Relaxed structures: Sc2Ag3Ga2

In Sc2Ag3Ga2, one Ga atom in 8 was replaced by Si, Zn or Hg. All runs used one cell of 28 atoms, in which the atoms and the lattice relaxed.

Sc2Ag3Ga2 (C2/m), relaxed in r2SCAN:
{"group": "C2/m", "cell": {"a": 4.117, "b": 19.009, "c": 3.249, "beta": 90.04}, "sites": [["Ag", "2a", 0, 0, 0], ["Ag", "4h", 0, 0.4283, 0.5], ["Ga", "4h", 0, 0.2874, 0.5], ["Sc", "4g", 0, 0.1586, 0]]}

Sc2Ag3Ga2 (C2/m), relaxed in PBEsol:
{"group": "C2/m", "cell": {"a": 4.109, "b": 18.852, "c": 3.176, "beta": 90.03}, "sites": [["Ag", "2a", 0, 0, 0], ["Ag", "4h", 0, 0.4283, 0.5], ["Ga", "4h", 0, 0.2874, 0.5], ["Sc", "4g", 0, 0.1572, 0]]}

Sc2Ag3Ga2 (C2/m), relaxed in HSE06:
{"group": "C2/m", "cell": {"a": 4.158, "b": 19.134, "c": 3.256, "beta": 90.06}, "sites": [["Ag", "2a", 0, 0, 0], ["Ag", "4h", 0, 0.4281, 0.5], ["Ga", "4h", 0, 0.2875, 0.5], ["Sc", "4g", 0, 0.1593, 0]]}

Si substituting for Ga in Sc2Ag3Ga2 (C2/m), 1 in 8, relaxed in r2SCAN:
28
Lattice="-4.0823 0 6.519 4.0792 0 6.517 -2.0396 9.5211 -3.2585" pbc="T T T"
Sc -0.002 3.007 -0.004
Sc -2.118 6.491 -0.01
Ga -0.001 5.48 1.497
Ga -2.041 4.06 1.63
Ag -4.077 8.154 1.646
Ag -0.004 8.154 1.614
Ag -0.009 0.002 3.248
Sc -0.003 3.047 3.256
Sc -1.963 6.491 3.27
Sc 1.961 6.489 3.268
Ag 2.031 9.517 3.257
Ag -2.029 1.366 4.901
Ag 2.027 1.366 4.876
Ga -2.043 4.053 4.891
Ga 2.04 4.053 4.886
Si -0.001 5.412 4.888
Ga -4.082 5.504 4.889
Ag -4.082 8.152 4.889
Ag -0.001 8.158 4.888
Ag 0.007 0.002 6.529
Sc 0 3.047 6.521
Sc -1.964 6.489 6.509
Ag -2.033 9.517 6.52
Ag -2.042 1.368 8.148
Ag 2.038 1.374 8.147
Ga -2.042 4.054 8.148
Ga -0.002 5.48 8.28
Sc 0 3.007 9.781

Si substituting for Ga in Sc2Ag3Ga2 (C2/m), 1 in 8, relaxed in PBEsol:
28
Lattice="-4.083 0 6.3592 4.0795 0 6.3571 -2.0397 9.4387 -3.1785" pbc="T T T"
Sc -0.003 2.957 -0.002
Sc -2.105 6.462 -0.008
Ga -0.001 5.432 1.483
Ga -2.041 4.021 1.59
Ag -4.078 8.083 1.608
Ag -0.004 8.083 1.572
Ag -0.009 0.002 3.172
Sc -0.003 2.994 3.179
Sc -1.977 6.462 3.188
Sc 1.975 6.46 3.185
Ag 2.032 9.434 3.177
Ag -2.033 1.355 4.778
Ag 2.03 1.355 4.76
Ga -2.043 4.02 4.772
Ga 2.041 4.02 4.765
Ga -4.083 5.449 4.77
Si -0.001 5.379 4.769
Ag -4.083 8.08 4.77
Ag -0.001 8.083 4.769
Ag 0.006 0.002 6.365
Sc 0 2.994 6.358
Sc -1.978 6.46 6.352
Ag -2.034 9.434 6.36
Ag -2.043 1.355 7.948
Ag 2.038 1.36 7.947
Ga -2.043 4.015 7.948
Ga -0.002 5.432 8.055
Sc 0 2.957 9.539

Si substituting for Ga in Sc2Ag3Ga2 (C2/m), 1 in 8, relaxed in HSE06:
28
Lattice="-4.1174 0 6.5298 4.1115 0 6.5261 -2.0557 9.5985 -3.263" pbc="T T T"
Sc -0.003 3.042 -0.003
Sc -2.148 6.53 -0.012
Ga 0 5.528 1.484
Ga -2.058 4.097 1.633
Ag -0.006 8.214 1.615
Ag -4.11 8.214 1.651
Ag -0.011 0.002 3.249
Sc -0.004 3.088 3.26
Sc -1.968 6.53 3.278
Sc 1.965 6.527 3.275
Ag 2.045 9.594 3.266
Ag -2.045 1.381 4.91
Ag 2.041 1.381 4.882
Ga -2.061 4.083 4.9
Ga 2.057 4.083 4.892
Si -0.002 5.448 4.896
Ga -4.117 5.552 4.898
Ag -4.117 8.211 4.898
Ag -0.002 8.223 4.896
Ag 0.007 0.002 6.543
Sc 0 3.088 6.531
Sc -1.97 6.527 6.517
Ag -2.05 9.594 6.526
Ag -2.061 1.386 8.161
Ag 2.054 1.396 8.159
Ga -2.061 4.087 8.161
Ga -0.004 5.528 8.308
Sc -0.002 3.042 9.795

Zn substituting for Ga in Sc2Ag3Ga2 (C2/m), 1 in 8, relaxed in r2SCAN:
28
Lattice="-4.1078 0 6.5301 4.1052 0 6.5284 -2.0526 9.4791 -3.2642" pbc="T T T"
Ag -0.001 0 0.003
Sc -2.053 6.472 -0.009
Ga -2.054 4.029 1.633
Ag -4.107 8.121 1.64
Ag -0.001 8.121 1.625
Ga -0.001 5.451 1.661
Ag -0.001 0.003 3.266
Sc -0.002 3.009 3.269
Sc -2.054 6.472 3.274
Sc 2.052 6.471 3.273
Ag -2.058 1.363 4.895
Ag 2.056 1.363 4.898
Ga -2.04 4.043 4.899
Ga 2.038 4.043 4.895
Ga -4.108 5.44 4.898
Zn -0.001 5.445 4.897
Ag -4.108 8.119 4.898
Ag -0.001 8.098 4.897
Ag -0.001 0.003 6.528
Sc -4.109 3.006 6.524
Sc 0 3.009 6.525
Sc -2.054 6.471 6.521
Ga -0.001 5.451 8.133
Ag -2.055 1.36 8.162
Ag 2.052 1.353 8.161
Ga -2.055 4.028 8.162
Ag -0.001 0 9.791
Sc 0 3.006 9.8

Zn substituting for Ga in Sc2Ag3Ga2 (C2/m), 1 in 8, relaxed in PBEsol:
28
Lattice="-4.1012 0 6.3733 4.0987 0 6.3717 -2.0494 9.4084 -3.1858" pbc="T T T"
Ag 0 0.001 0.002
Sc -2.052 6.453 -0.008
Ga -2.05 3.999 1.594
Ga -0.001 5.41 1.611
Ag -4.1 8.059 1.598
Ag -0.001 8.059 1.589
Ag -0.001 0.002 3.187
Sc -0.002 2.956 3.189
Sc -2.049 6.453 3.195
Sc 2.047 6.452 3.195
Ag -2.053 1.353 4.778
Ag 2.051 1.353 4.781
Ga -2.035 4.013 4.781
Ga 2.033 4.013 4.778
Ga -4.101 5.401 4.78
Zn -0.001 5.402 4.779
Ag -0.001 8.04 4.779
Ag -4.101 8.058 4.78
Ag -0.001 0.002 6.372
Sc -4.102 2.956 6.366
Sc 0 2.956 6.369
Sc -2.049 6.452 6.364
Ga -0.001 5.41 7.948
Ag -2.052 1.35 7.966
Ag 2.048 1.344 7.965
Ga -2.052 3.999 7.966
Ag -0.002 0.001 9.557
Sc -0.001 2.956 9.566

Zn substituting for Ga in Sc2Ag3Ga2 (C2/m), 1 in 8, relaxed in HSE06:
28
Lattice="-4.1521 0 6.5491 4.1486 0 6.5468 -2.0743 9.5367 -3.2734" pbc="T T T"
Ag -0.001 0 0.004
Sc -2.071 6.498 -0.007
Ga -2.076 4.054 1.638
Ag -4.15 8.165 1.645
Ag -0.002 8.165 1.63
Ga -0.001 5.485 1.671
Ag -0.001 0.004 3.276
Sc -0.003 3.041 3.278
Sc -2.08 6.498 3.282
Sc 2.078 6.495 3.28
Ag -2.082 1.375 4.908
Ag 2.08 1.375 4.914
Ga -2.064 4.063 4.914
Ga 2.062 4.063 4.908
Ga -4.152 5.474 4.912
Zn -0.001 5.481 4.911
Ag -0.001 8.148 4.911
Ag -4.152 8.164 4.912
Ag -0.001 0.004 6.546
Sc -4.154 3.038 6.544
Sc 0.001 3.041 6.544
Sc -2.081 6.495 6.542
Ag -2.077 1.373 8.186
Ag 2.073 1.37 8.184
Ga -2.077 4.051 8.186
Ga -0.002 5.485 8.151
Ag -0.002 0 9.818
Sc 0 3.038 9.827

Hg substituting for Ga in Sc2Ag3Ga2 (C2/m), 1 in 8, relaxed in r2SCAN:
28
Lattice="-4.1482 0 6.5048 4.1452 0 6.5028 -2.0726 9.5663 -3.2514" pbc="T T T"
Sc 0.003 3.018 0.01
Sc -2.011 6.553 0.009
Ga -2.074 4.078 1.626
Ag -4.148 8.185 1.606
Ag 0 8.185 1.647
Ga 0.002 5.486 1.65
Sc -2.136 6.553 3.244
Ag 0.016 0 3.263
Sc 0.003 2.993 3.252
Ag -2.072 1.352 4.861
Ag 2.07 1.352 4.895
Ga -2.116 4.018 4.875
Ga 2.114 4.018 4.88
Ga -4.148 5.479 4.879
Hg -0.001 5.549 4.878
Ag -4.148 8.206 4.879
Ag -0.001 8.303 4.878
Ag -4.131 0.005 6.491
Ag -0.019 0 6.493
Sc -0.005 2.993 6.504
Sc -2.136 6.554 6.513
Ag -2.075 1.369 8.13
Ag 2.071 1.414 8.129
Ga -2.075 4.065 8.13
Ga -0.004 5.486 8.105
Sc -0.005 3.018 9.746
Sc -2.014 6.554 9.748
Ag -0.019 0.005 9.77

Hg substituting for Ga in Sc2Ag3Ga2 (C2/m), 1 in 8, relaxed in PBEsol:
28
Lattice="-4.1417 0 6.3487 4.1389 0 6.3469 -2.0694 9.4908 -3.1735" pbc="T T T"
Sc 0.003 2.969 0.01
Sc -2.014 6.534 0.008
Ag -2.054 9.489 0.007
Ga -2.07 4.044 1.587
Ga 0.002 5.446 1.6
Ag -4.142 8.123 1.562
Ag 0.001 8.123 1.613
Sc 0.003 2.937 3.173
Sc -2.127 6.534 3.167
Ag -2.087 9.489 3.167
Ag -2.07 1.343 4.748
Ag 2.068 1.343 4.774
Ga -2.114 3.988 4.758
Ga 2.112 3.988 4.763
Ga -4.141 5.442 4.762
Hg -0.001 5.487 4.761
Ag -4.141 8.142 4.762
Ag -0.001 8.225 4.761
Ag -4.126 0.006 6.339
Sc -0.005 2.937 6.349
Sc -2.128 6.534 6.355
Ag -2.072 1.361 7.935
Ag 2.068 1.397 7.934
Ga -2.072 4.035 7.935
Ga -0.004 5.446 7.922
Ag -0.018 0.006 9.531
Sc -0.005 2.969 9.512
Sc -2.016 6.534 9.516

Hg substituting for Ga in Sc2Ag3Ga2 (C2/m), 1 in 8, relaxed in HSE06:
28
Lattice="-4.1856 0 6.5314 4.1818 0 6.5289 -2.0909 9.6186 -3.2645" pbc="T T T"
Sc 0.003 3.053 0.008
Sc -2.032 6.575 0.009
Ag -2.075 9.617 0.014
Ga -2.092 4.097 1.633
Ag -4.184 8.224 1.616
Ga 0.002 5.519 1.653
Ag 0 8.224 1.651
Sc 0.001 3.022 3.264
Sc -2.153 6.575 3.257
Ag -2.11 9.617 3.253
Ag -2.089 1.367 4.879
Ag 2.086 1.367 4.916
Ga -2.131 4.044 4.896
Ga 2.129 4.044 4.899
Ga -4.185 5.516 4.899
Hg -0.001 5.574 4.898
Ag -4.185 8.245 4.899
Ag -0.001 8.339 4.898
Ag -4.168 0.005 6.512
Sc -0.004 3.022 6.532
Sc -2.153 6.574 6.54
Ga -0.005 5.519 8.142
Ag -2.094 1.382 8.163
Ag 2.089 1.424 8.162
Ga -2.094 4.085 8.163
Ag -0.021 0.005 9.814
Sc -0.005 3.053 9.788
Sc -2.036 6.574 9.787
